Relaxed structures: Sn3GeO4

In Sn3GeO4, every Ge atom was replaced by Zn or Cd. Each began in the structure of Sn3GeO4, and the atoms and the lattice relaxed within its symmetry.

Sn3CdO4 (Cm), held on the lattice of Sn3GeO4, relaxed in rev-vdW-DF2 (VASP):
{"group": "Cm", "cell": {"a": 5.025, "b": 4.622, "c": 11.834, "beta": 91.31}, "sites": [["Cd", "2a", 0.3024, 0, 0.5123], ["O", "2a", 0.2073, 0, 0.3275], ["O", "2a", 0.2251, 0, 0.9287], ["O", "2a", 0.2563, 0.5, 0.4841], ["O", "2a", 0.2574, 0.5, 0.7966], ["Sn", "2a", 0.1732, 0, 0.7506], ["Sn", "2a", 0.2822, 0.5, 0.2979], ["Sn", "2a", 0.2961, 0.5, 0.9855]]}
